CsMgCl3 (R-3m)

CsMgCl3 was derived from CsMnCl3 (R-3m) by replacing Mn by Mg.

PBEsol: plane-wave DFT (Quantum ESPRESSO), gave the structure
B3LYP: hybrid DFT (VASP), at the PBEsol geometry
SevenNet-0: machine-learned potential, relaxed for itself

Computing times, on virtual CPUs of a shared server
Method | k-points | One run
PBEsol (Quantum ESPRESSO) | 4×4×4 | 3.9 min on 4 CPUs
B3LYP (VASP) | 2×2×2 | not given
SevenNet-0 | n/a | under 1 s on 1 CPU
One run is the wall time to compute the 15-atom cell from scratch, at fixed geometry with those k-points, plus any analysis of its bands, orbitals and charges, which differs between methods.

The crystal is trigonal (R-3m). Its primitive cell in extended XYZ format, in Å:
15
Lattice="3.5941 6.2251 0 -3.5941 6.2251 0 0 -4.1501 8.9829" pbc="T T T"
Cl 0 2.198 2.949
Cl -1.691 5.126 2.949
Cl 1.691 5.126 2.949
Cl -1.691 3.174 6.034
Cl 0 6.102 6.034
Cl 1.691 3.174 6.034
Cl 0 2.075 8.983
Cl 1.797 5.188 8.983
Cl -1.797 5.188 8.983
Mg 0 4.15 7.61
Mg 0 4.15 1.373
Mg 0 4.15 4.491
Cs 0 8.3 3.065
Cs 0 0 5.918
Cs 0 0 0

Band gap (eV): PBEsol gives 4.98, B3LYP gives 6.90
Formation energy (eV/atom): PBEsol gives −2.040, SevenNet-0 gives −2.034
Volume per atom (Å³): PBEsol gives 26.80, SevenNet-0 gives 28.81
Bulk modulus (GPa): SevenNet-0 gives 20
Harmonic-mean electron mass (m_e): PBEsol gives 0.401
Harmonic-mean hole mass (m_e): PBEsol gives 1.62

In PBEsol the gap is indirect; the valence edge is mainly Cl p; the conduction edge is mainly Mg s and Cl s.

A sample of this composition has been made, with a cell that fits P63/mmc (Al-Aql et al., 1998).

At 0 K, SevenNet-0 finds no imaginary vibration in a supercell of 60 atoms.